Relaxed structures: In2Ga6Te3Se5

The amount of Sn in In2Ga6Te3Se5 was varied, by putting it in place of one Ga atom (site 1 of 6) in cells of 48 and 16 atoms. In each cell the atoms and the lattice relaxed.

Sn substituting for Ga (site 1 of 6) in In2Ga6Te3Se5 (P3m1), 5.56% Sn, spin-polarized, relaxed in PBE+D3(BJ) (GPAW):
{"group": "P31m", "cell": {"a": 6.888, "c": 32.667}, "sites": [["Ga", "1a", 0, 0, 0.3034], ["Ga", "2b", "1/3", "2/3", 0.2147], ["Ga", "2b", "1/3", "2/3", 0.2903], ["Ga", "3c", 0, 0.3333, 0.7198], ["Ga", "3c", 0, 0.3333, 0.7948], ["Ga", "3c", 0, 0.6665, 0.956], ["Ga", "3c", 0, 0.6668, 0.0311], ["In", "3c", 0, 0.6671, 0.4581], ["In", "3c", 0, 0.668, 0.5434], ["Se", "1a", 0, 0, 0.4175], ["Se", "1a", 0, 0, 0.5841], ["Se", "2b", "1/3", "2/3", 0.4181], ["Se", "2b", "1/3", "2/3", 0.5835], ["Se", "3c", 0, 0.333, 0.923], ["Se", "3c", 0, 0.6423, 0.3258], ["Se", "3c", 0, 0.6666, 0.8282], ["Sn", "1a", 0, 0, 0.219], ["Te", "3c", 0, 0.3334, 0.072], ["Te", "3c", 0, 0.6545, 0.1713], ["Te", "3c", 0, 0.6666, 0.6793]]}

Sn substituting for Ga (site 1 of 6) in In2Ga6Te3Se5 (P3m1), 16.7% Sn, relaxed in PBE+D3(BJ) (GPAW):
16
Lattice="3.9613 0.0275 -0.0495 -1.9568 3.3893 0 -0.4117 -0.2377 32.7996" pbc="T T T"
Ga 2.222 2.141 0.864
Te 0.254 3.263 2.225
Te 2.369 2.225 5.431
Sn 0.463 1.125 7.26
Ga -0.535 2.808 9.57
Se 3.39 0.555 10.731
Se -0.444 2.861 13.762
In -0.456 0.594 15.103
In -0.414 0.618 17.882
Se -0.369 2.904 19.206
Te -0.378 0.639 22.347
Ga 1.615 1.79 23.647
Ga 1.653 1.812 26.096
Se -0.313 0.677 27.231
Se -0.23 2.984 30.131
Ga 1.764 1.876 31.214
